Orthorhombic AlMo5W3 from first principles

AlMo5W3 was built from TaW8 (I4/mmm) by replacing 62.5% of the W by Mo in an ordered pattern, then replacing Ta by Al.

The geometry is from r2SCAN (VASP, 450 eV cutoff) under symmetry constraints. Values from PBEsol (Quantum ESPRESSO), the machine-learned potential PET-OMat-S and SOGGA (VASP) follow a separate relaxation.

Computing times, on virtual CPUs of a shared AMD EPYC server
Method | k-points | One run
r2SCAN (VASP) | 9×9×9 | not given
r2SCAN (GPAW) | 9×9×9 | 14 min on 8 CPUs
PBEsol (Quantum ESPRESSO) | 9×9×9 | not given
SOGGA (VASP) | 9×9×9 | not given
PET-OMat-S | n/a | under 1 s on 1 CPU
One run is the wall time to compute the 9-atom cell from scratch, at fixed geometry with those k-points, plus any analysis of its bands, orbitals and charges, which differs between methods.

SOGGA is a GGA for solids, which keeps the gradient expansion to second order. The density of states is a broadened average over interpolated bands, and can be 20% or more from the value at the Fermi level itself.

data_AlMo5W3
_symmetry_space_group_name_H-M 'Imm2'
_symmetry_Int_Tables_number 44
_cell_length_a 3.145
_cell_length_b 9.467
_cell_length_c 9.46
_cell_angle_alpha 90
_cell_angle_beta 90
_cell_angle_gamma 90
loop_
_atom_site_label
_atom_site_fract_x
_atom_site_fract_y
_atom_site_fract_z
Al1 0 0 0.9995
Mo1 0 0.3308 0.3313
W1 0 0.3301 0.6693
Mo2 0 0 0.3287
W2 0 0 0.6708
Mo3 0 0.3296 0.9999

At 0 K, PET-OMat-S finds no imaginary vibration in a supercell of 18 atoms.

Method | Formation energy (eV/atom) | Volume per atom (Å³) | Bulk modulus (GPa) | Density of states at E_F (states/eV per atom)
r2SCAN | −0.021 | 15.65 | n/a | 0.49
PBEsol | −0.020 | 15.31 | n/a | 0.50
PET-OMat-S | −0.029 | 15.80 | 242 | n/a
SOGGA | −0.017 | 15.27 | n/a | 0.50

It has no band gap in r2SCAN, and the states at the Fermi level are mainly Mo d and W d.